Relaxed structures: In4HgSe3

One point defect at a time was put into In4HgSe3: In vacancy (site 1 of 3); Hg-on-In antisite (site 1 of 3). The perfect cell has 32 atoms. Its lattice was held, and the atoms relaxed.

In4HgSe3 (Pmn21), relaxed in PBEsol:
{"group": "Pmn2_1", "cell": {"a": 9.136, "b": 7.999, "c": 7.074}, "sites": [["Hg", "2a", 0, 0.1478, 0.0071], ["In", "2a", 0, 0.151, 0.4013], ["In", "2a", 0, 0.8185, 0.9313], ["In", "4b", 0.2402, 0.3331, 0.9344], ["Se", "2a", 0, 0.7991, 0.545], ["Se", "4b", 0.2489, 0.6566, 0.0435]]}

A neutral In vacancy (site 1 of 3) in In4HgSe3 (Pmn21), 32-atom cell, relaxed in PBEsol:
31
Lattice="0 7.9988 7.0743 0 -7.9988 7.0743 9.1355 0 7.0743" pbc="T T T"
Se 0 1.492 3.108
In 0 -1.167 4.296
Se 2.285 -5.176 6.719
Se 4.468 -1.605 6.74
Se 2.269 2.682 6.767
Hg 0 6.788 6.976
Hg 0 -1.188 7.099
In 2.266 5.312 7.346
In 0 -6.526 7.369
In 2.172 -2.688 7.773
In 4.596 1.215 7.786
In 0 1.437 7.751
Se 6.908 -2.593 10.158
Se 2.228 5.406 10.158
Se 2.383 -2.895 10.45
Se 0 1.768 10.427
Se 6.753 5.104 10.45
Hg 4.727 -6.843 10.593
Hg 4.409 1.156 10.593
In 6.799 -5.132 11.028
In 2.337 2.867 11.028
In 2.398 -5.476 11.075
In 4.567 -1.495 11.064
In 6.738 2.523 11.075
In 4.569 6.503 11.064
Se 6.851 -5.176 13.793
Se 4.668 -1.605 13.814
Se 6.866 2.682 13.841
In 6.869 5.312 14.421
In 6.964 -2.688 14.847
In 4.539 1.215 14.86

A neutral In vacancy (site 1 of 3) in In4HgSe3 (Pmn21), 32-atom cell, relaxed in r2SCAN:
31
Lattice="0 8.1215 7.0688 0 -8.1215 7.0688 9.1847 0 7.0688" pbc="T T T"
Se 0 1.566 3.109
In 0 -1.199 4.315
Se 2.261 -5.233 6.718
Se 4.514 -1.699 6.736
Se 2.253 2.768 6.751
Hg 0 6.939 6.978
Hg 0 -1.161 7.159
In 0 -6.616 7.371
In 2.242 5.401 7.358
In 2.174 -2.72 7.73
In 0 1.486 7.712
In 4.609 1.245 7.78
Se 6.905 -2.682 10.174
Se 2.28 5.44 10.174
Se 2.405 -2.954 10.414
Se 0 1.849 10.383
Se 6.779 5.168 10.414
Hg 4.732 -6.989 10.623
Hg 4.453 1.133 10.623
In 2.419 -5.543 11.044
In 6.811 -5.244 11.013
In 6.765 2.579 11.044
In 2.374 2.878 11.013
In 4.575 -1.535 11.058
In 4.61 6.587 11.058
Se 6.924 -5.233 13.787
Se 4.671 -1.699 13.805
Se 6.931 2.768 13.82
In 6.943 5.401 14.427
In 7.011 -2.72 14.799
In 4.576 1.245 14.849

A neutral Hg-on-In antisite (site 1 of 3) in In4HgSe3 (Pmn21), 32-atom cell, relaxed in PBEsol:
32
Lattice="0 7.9988 7.0743 0 -7.9988 7.0743 9.1355 0 7.0743" pbc="T T T"
Se 0 1.445 3.202
In 0 -1.231 4.386
Se 2.251 -5.268 6.719
Se 2.309 2.628 6.747
Se 4.536 -1.671 6.783
Hg 0 6.716 6.83
Hg 0 -1.25 7.234
In 0 -6.64 7.5
In 2.212 5.23 7.483
In 2.212 -2.765 7.713
In 0 1.414 7.707
In 4.623 1.175 7.806
Se 0 2.899 9.885
Se 6.762 -2.54 10.258
Se 2.374 5.459 10.258
Se 2.333 -2.998 10.396
Se 6.802 5.001 10.396
Hg 4.766 -6.929 10.604
Hg 4.369 1.069 10.604
In 6.735 -5.132 11.034
In 2.401 2.867 11.034
In 2.437 -5.565 11.074
In 4.423 -1.546 11.134
Hg 0 -0.585 11.092
In 6.698 2.434 11.074
In 4.712 6.452 11.134
Se 6.885 -5.268 13.793
Se 6.827 2.628 13.821
Se 4.6 -1.671 13.857
In 6.924 5.23 14.557
In 6.923 -2.765 14.787
In 4.513 1.175 14.88
